Relaxed structures: GaAl2N3

One point defect at a time was put into GaAl2N3: N vacancy (site 5 of 6); Ga vacancy (site 1 of 2); Ga vacancy (site 2 of 2). The perfect cell has 36 atoms. Its lattice was held, and the atoms relaxed.

GaAl2N3 (Cm), relaxed in PBE (VASP):
{"group": "Cm", "cell": {"a": 11.569, "b": 3.158, "c": 7.478, "beta": 104.84}, "sites": [["Al", "2a", 0.0564, 0.5, 0.108], ["Al", "2a", 0.1107, 0.5, 0.7259], ["Al", "2a", 0.2779, 0, 0.0527], ["Al", "2a", 0.3895, 0.5, 0.7809], ["Ga", "2a", 0.2206, 0, 0.4452], ["Ga", "2a", 0.4441, 0.5, 0.388], ["N", "2a", 0.0953, 0, 0.5802], ["N", "2a", 0.1505, 0, 0.175], ["N", "2a", 0.2623, 0.5, 0.9042], ["N", "2a", 0.3192, 0.5, 0.5223], ["N", "2a", 0.4294, 0, 0.2287], ["N", "2a", 0.484, 0, 0.8489]]}

A neutral N vacancy (site 5 of 6) in GaAl2N3 (Cm), 36-atom cell, spin-polarized, relaxed in PBE (VASP):
35
Lattice="-5.7847 4.7372 0.0194 5.7847 4.7372 -0.0194 1.8904 0 -7.2346" pbc="T T T"
Al 5.006 3.155 -6.868
Al 5.006 6.32 -6.868
Al -0.777 4.737 -6.849
Al 2.344 1.578 -6.444
Al 2.335 4.737 -6.449
Al 2.344 7.896 -6.444
N 3.309 3.166 -5.969
N -2.481 4.737 -5.962
N 3.309 6.308 -5.969
N 0.64 1.576 -5.586
N 0.636 4.737 -5.578
N 0.64 7.898 -5.586
Ga 0.508 3.154 -4.428
Ga 6.221 4.737 -4.409
Ga 0.508 6.32 -4.428
Ga 3.654 3.242 -3.988
Ga -2.196 4.737 -4.012
Ga 3.654 6.233 -3.988
N -1.194 3.152 -3.453
N -1.194 6.323 -3.453
N 1.896 3.161 -3.045
N -3.9 4.737 -3.023
N 1.896 6.314 -3.045
Al 1.803 1.582 -1.999
Al 1.791 4.737 -1.998
Al 1.803 7.892 -1.999
Al -0.87 3.161 -1.587
Al 4.928 4.737 -1.582
Al -0.87 6.313 -1.587
N 0.099 1.576 -1.101
N 0.098 4.737 -1.09
N 0.099 7.898 -1.101
N -2.573 3.159 -0.688
N 3.222 4.737 -0.726
N -2.573 6.316 -0.688

A neutral Ga vacancy (site 1 of 2) in GaAl2N3 (Cm), 36-atom cell, spin-polarized, relaxed in PBE (VASP):
35
Lattice="-5.7847 4.7372 0.0194 5.7847 4.7372 -0.0194 1.8904 0 -7.2346" pbc="T T T"
Al 4.989 3.174 -6.868
Al 4.989 6.3 -6.868
Al -0.777 4.737 -6.847
Al 2.355 1.577 -6.457
Al 2.33 4.737 -6.453
Al 2.355 7.897 -6.457
N 3.304 3.164 -5.978
N -2.484 4.737 -5.958
N 3.304 6.31 -5.978
N 0.651 1.72 -5.671
N 0.651 7.754 -5.671
N 0.637 4.737 -5.571
Ga 0.506 3.149 -4.401
Ga 0.506 6.325 -4.401
Ga 3.625 3.147 -4.043
Ga -2.216 4.737 -4.016
Ga 3.625 6.327 -4.043
N -1.192 3.167 -3.447
N 4.458 4.737 -3.382
N -1.192 6.308 -3.447
N 1.903 3.163 -3.045
N 1.903 6.312 -3.045
N -3.791 4.737 -2.909
Al 1.786 1.598 -1.991
Al 1.813 4.737 -1.995
Al 1.786 7.876 -1.991
Al -0.871 3.161 -1.578
Al 4.952 4.737 -1.58
Al -0.871 6.314 -1.578
N 0.105 1.588 -1.093
N 0.103 4.737 -1.094
N 0.105 7.886 -1.093
N -2.573 3.154 -0.682
N 3.221 4.737 -0.703
N -2.573 6.32 -0.682

A neutral Ga vacancy (site 2 of 2) in GaAl2N3 (Cm), 36-atom cell, spin-polarized, relaxed in PBE (VASP):
35
Lattice="-5.7847 4.7372 0.0194 5.7847 4.7372 -0.0194 1.8904 0 -7.2346" pbc="T T T"
Al 5.006 3.158 -6.865
Al 5.014 6.32 -6.865
Al -0.771 4.733 -6.845
Al 2.344 7.895 -6.454
Al 2.332 1.559 -6.441
Al 2.332 4.758 -6.441
N 3.262 3.158 -6.16
N -2.48 4.729 -5.96
N 3.305 6.324 -5.98
N 0.64 1.569 -5.576
N 0.64 4.748 -5.576
N 0.64 7.895 -5.582
Ga 0.541 3.158 -4.445
Ga 6.275 4.718 -4.447
Ga 0.49 6.336 -4.428
Ga -2.203 4.747 -4.018
Ga 3.582 6.307 -4.038
N -1.186 3.158 -3.461
N 4.657 4.851 -3.426
N -1.127 6.202 -3.406
N -3.889 4.726 -3.028
N 1.895 6.328 -3.047
N 1.746 3.158 -2.946
Al 1.817 1.553 -1.979
Al 1.817 4.763 -1.979
Al 1.808 7.895 -1.987
Al -0.84 3.158 -1.59
Al 4.914 4.716 -1.58
Al -0.87 6.337 -1.561
N 0.102 1.563 -1.089
N 0.102 4.753 -1.089
N 0.111 7.895 -1.084
N -2.555 3.158 -0.688
N 3.225 4.744 -0.697
N -2.559 6.31 -0.678
